Relaxed structures: BeHg2Zn2Te5

Films of BeHg2Zn2Te5 with (11-20) faces were cut to different thicknesses. Each has the bulk's composition, and bare surfaces. Indices refer to the conventional cell of the ordered crystal (R3m). The in-plane lattice was held at the bulk's, and all atoms relaxed.

The (11-20) surface of BeHg2Zn2Te5 (R3m), 4.4 Å film, relaxed in PBE (VASP):
20
Lattice="18.441 0 0 -1.0616 7.5898 0 0 0 15.2123" pbc="T T F"
Te 4.73 1.92 6.092
Te 0.261 6.203 6.052
Te 15.2 3.006 6.306
Te 7.879 4.991 6.38
Te 11.855 0.14 6.726
Hg 2.739 7.036 7.132
Zn 7.015 2.631 7.176
Hg 17.755 3.814 7.25
Be 10.021 5.519 7.31
Zn 14.317 0.789 7.413
Zn 13.786 4.584 7.799
Be 10.552 1.724 7.902
Hg 18.286 0.019 7.963
Zn 6.485 6.426 8.036
Hg 3.27 3.241 8.081
Te 11.324 3.935 8.486
Te 8.41 1.197 8.833
Te 14.669 6.801 8.907
Te 4.199 5.715 9.121
Te 0.792 2.408 9.161

The (11-20) surface of BeHg2Zn2Te5 (R3m), 6.6 Å film, relaxed in PBE (VASP):
30
Lattice="18.441 0 0 -1.0616 7.5898 0 0 0 17.4246" pbc="T T F"
Te 4.686 2.05 6.121
Te 0.024 6.437 6.113
Te 14.869 3.255 6.383
Te 7.9 5.025 6.406
Te 11.705 0.227 6.651
Hg 2.674 7.061 6.76
Hg 17.561 3.862 6.874
Zn 7.109 2.582 6.953
Zn 14.22 0.823 7.12
Be 10.085 5.521 7.229
Te 8.41 1.095 8.712
Be 10.862 1.352 8.712
Te 0.818 2.531 8.712
Hg 3.78 2.848 8.712
Te 11.286 3.993 8.712
Zn 14.006 4.305 8.712
Te 4.225 5.695 8.712
Zn 6.902 6.006 8.712
Te 14.657 6.941 8.712
Hg -0.795 7.296 8.712
Be 10.085 5.521 10.196
Zn 14.22 0.823 10.305
Zn 7.109 2.582 10.471
Hg 17.561 3.862 10.551
Hg 2.674 7.061 10.664
Te 11.705 0.227 10.774
Te 14.869 3.255 11.041
Te 7.9 5.025 11.018
Te 4.686 2.05 11.303
Te 0.024 6.437 11.312

The (11-20) surface of BeHg2Zn2Te5 (R3m), 8.8 Å film, relaxed in PBE (VASP):
40
Lattice="18.441 0 0 -1.0616 7.5898 0 0 0 19.6369" pbc="T T F"
Te 4.789 1.963 5.946
Te 0.075 6.388 5.926
Te 14.857 3.272 6.363
Te 7.925 5 6.405
Te 11.686 0.238 6.783
Hg 2.665 7.068 6.805
Zn 7.107 2.58 7.03
Hg 17.528 3.93 6.952
Zn 14.179 0.897 7.256
Be 10.059 5.526 7.346
Hg 3.526 3.031 8.223
Hg -1.01 7.488 8.281
Zn 13.966 4.37 8.616
Zn 6.781 6.052 8.566
Te 8.371 1.116 8.815
Be 10.822 1.409 8.776
Te 0.728 2.598 8.804
Te 11.262 4.026 8.811
Te 4.134 5.744 8.809
Te 14.592 6.998 8.814
Te 11.792 0.231 10.826
Te 4.665 1.949 10.828
Te 15.122 3.203 10.822
Te 7.841 4.911 10.822
Te 0.198 6.393 10.833
Be 10.291 5.204 10.861
Zn 14.497 0.575 11.021
Zn 7.312 2.257 11.071
Hg -0.479 3.693 11.356
Hg 2.996 6.826 11.414
Be 10.59 1.731 12.291
Zn 13.648 4.692 12.381
Zn 6.576 6.374 12.607
Hg 18.059 0.135 12.685
Hg 3.196 3.273 12.832
Te 11.155 4.033 12.854
Te 8.456 1.205 13.232
Te 14.326 7.067 13.274
Te 0.606 2.593 13.711
Te 4.258 5.758 13.691
